Sr3InNbO7 (I4mm)

Sr3InNbO7 was modelled from Sr3GaNbO7 (I4mm; itself made from Sr3Ti2O7 by substitution) by replacing Ga by In.

We optimised the atoms and lattice with plane-wave PBEsol in Quantum ESPRESSO, keeping the symmetry. For comparison we relaxed it with the machine-learned potential SevenNet-l3i5.

Computing times, on virtual CPUs of a shared server
Method | k-points | One run
PBEsol (Quantum ESPRESSO) | 6×6×6 | 2.4 min on 6 CPUs
MS2 (VASP) | 6×6×6 | not given
SevenNet-l3i5 | n/a | under 1 s on 1 CPU
One run is the wall time to compute the 12-atom cell from scratch, at fixed geometry with those k-points, plus any analysis of its bands, orbitals and charges, which differs between methods.

A machine-learned potential finds that this structure, once disturbed, distorts and gains at least 27 meV per atom.

The crystal is tetragonal (I4mm). Its primitive cell in POSCAR format:
Sr3InNbO7
1.0
-4.0412 0 0
0 -4.0412 0
-2.0206 2.0206 10.5358
O In Sr Nb
7 1 3 1
Direct
0.4082 0.0918 0.1836
0.7948 0.2052 0.4105
0.0098 0.9902 0.9803
0.1025 0.3975 0.795
0.6025 0.8975 0.795
0.9082 0.5918 0.1836
0.1945 0.8055 0.611
0.8956 0.1044 0.2087
0.3137 0.6863 0.3727
0.4851 0.5149 0.0297
0.6859 0.3141 0.6282
0.0991 0.9009 0.8018

Nb has 6 O at 1.88 to 2.02 Å; In has 6 O at 2.04 to 2.41 Å.

Method | Formation energy (eV/atom) | Volume per atom (Å³)
PBEsol | −2.665 | 14.34
SevenNet-l3i5 | −2.531 | 15.17

It has no band gap in PBEsol.

At 0 K, SevenNet-l3i5 finds it unstable, with imaginary vibration at the zone centre (down to 142i cm⁻¹).